Relaxed structures: NbWCo4

Shear strain was applied to NbWCo4 between [0001] and [1-100]. The strain is the decrease of the right angle between them, in hundredths of a radian. Only the atoms relaxed in the strained cells.

NbWCo4 (P-6m2), +1.2% shear strain between [0001] and [1-100], relaxed in r2SCAN (VASP):
{"group": "Cm", "cell": {"a": 8.099, "b": 4.676, "c": 7.639, "beta": 90.69}, "sites": [["Co", "2a", 0.0007, 0, 0.7515], ["Co", "2a", 0.1687, 0, 0.0022], ["Co", "2a", 0.3332, 0.5, 0.4988], ["Co", "2a", 0.4993, 0.5, 0.2485], ["Co", "4b", 0.0834, 0.2501, 0.5006], ["Co", "4b", 0.4156, 0.2469, 0.9989], ["Nb", "2a", 0.166, 0.5, 0.1875], ["Nb", "2a", 0.1673, 0.5, 0.8125], ["W", "2a", 0.3331, 0, 0.6756], ["W", "2a", 0.3336, 0, 0.3243]]}

NbWCo4 (P-6m2), +1.2% shear strain between [0001] and [1-100], relaxed in PBEsol (VASP):
{"group": "Cm", "cell": {"a": 8.065, "b": 4.656, "c": 7.596, "beta": 90.69}, "sites": [["Co", "2a", 0.0006, 0, 0.7515], ["Co", "2a", 0.1688, 0, 0.0022], ["Co", "2a", 0.3329, 0.5, 0.4987], ["Co", "2a", 0.4994, 0.5, 0.2485], ["Co", "4b", 0.0836, 0.2506, 0.5007], ["Co", "4b", 0.4156, 0.2468, 0.9989], ["Nb", "2a", 0.166, 0.5, 0.1877], ["Nb", "2a", 0.1672, 0.5, 0.8123], ["W", "2a", 0.3331, 0, 0.6776], ["W", "2a", 0.3336, 0, 0.3224]]}

NbWCo4 (P-6m2), +2.4% shear strain between [0001] and [1-100], relaxed in r2SCAN (VASP):
{"group": "Cm", "cell": {"a": 8.099, "b": 4.676, "c": 7.64, "beta": 91.38}, "sites": [["Co", "2a", 0.0012, 0, 0.7515], ["Co", "2a", 0.1687, 0, 0.0044], ["Co", "2a", 0.3332, 0.5, 0.4976], ["Co", "2a", 0.4986, 0.5, 0.2485], ["Co", "4b", 0.0834, 0.2501, 0.5012], ["Co", "4b", 0.4156, 0.2468, 0.9978], ["Nb", "2a", 0.1653, 0.5, 0.1876], ["Nb", "2a", 0.1679, 0.5, 0.8125], ["W", "2a", 0.333, 0, 0.6757], ["W", "2a", 0.3339, 0, 0.3243]]}

NbWCo4 (P-6m2), +2.4% shear strain between [0001] and [1-100], relaxed in PBEsol (VASP):
{"group": "Cm", "cell": {"a": 8.066, "b": 4.656, "c": 7.597, "beta": 91.38}, "sites": [["Co", "2a", 0.0011, 0, 0.7515], ["Co", "2a", 0.1688, 0, 0.0044], ["Co", "2a", 0.3329, 0.5, 0.4974], ["Co", "2a", 0.4988, 0.5, 0.2485], ["Co", "4b", 0.0836, 0.2506, 0.5013], ["Co", "4b", 0.4156, 0.2467, 0.9978], ["Nb", "2a", 0.1654, 0.5, 0.1878], ["Nb", "2a", 0.1678, 0.5, 0.8122], ["W", "2a", 0.333, 0, 0.6776], ["W", "2a", 0.3339, 0, 0.3224]]}

NbWCo4 (P-6m2), +3.6% shear strain between [0001] and [1-100], relaxed in r2SCAN (VASP) (doubtful):
{"group": "Cm", "cell": {"a": 8.1, "b": 4.676, "c": 7.641, "beta": 92.06}, "sites": [["Co", "2a", 0.002, 0, 0.7516], ["Co", "2a", 0.1687, 0, 0.0068], ["Co", "2a", 0.3332, 0.5, 0.4965], ["Co", "2a", 0.4977, 0.5, 0.2484], ["Co", "4b", 0.0834, 0.25, 0.5018], ["Co", "4b", 0.4156, 0.2468, 0.9966], ["Nb", "2a", 0.1644, 0.5, 0.1877], ["Nb", "2a", 0.1686, 0.5, 0.8124], ["W", "2a", 0.333, 0, 0.6757], ["W", "2a", 0.3343, 0, 0.3242]]}

NbWCo4 (P-6m2), +3.6% shear strain between [0001] and [1-100], relaxed in PBEsol (VASP):
{"group": "Cm", "cell": {"a": 8.066, "b": 4.656, "c": 7.597, "beta": 92.06}, "sites": [["Co", "2a", 0.0018, 0, 0.7515], ["Co", "2a", 0.1688, 0, 0.0067], ["Co", "2a", 0.3329, 0.5, 0.4963], ["Co", "2a", 0.498, 0.5, 0.2485], ["Co", "4b", 0.0836, 0.2506, 0.5019], ["Co", "4b", 0.4156, 0.2467, 0.9967], ["Nb", "2a", 0.1646, 0.5, 0.1879], ["Nb", "2a", 0.1684, 0.5, 0.8122], ["W", "2a", 0.3329, 0, 0.6776], ["W", "2a", 0.3343, 0, 0.3223]]}
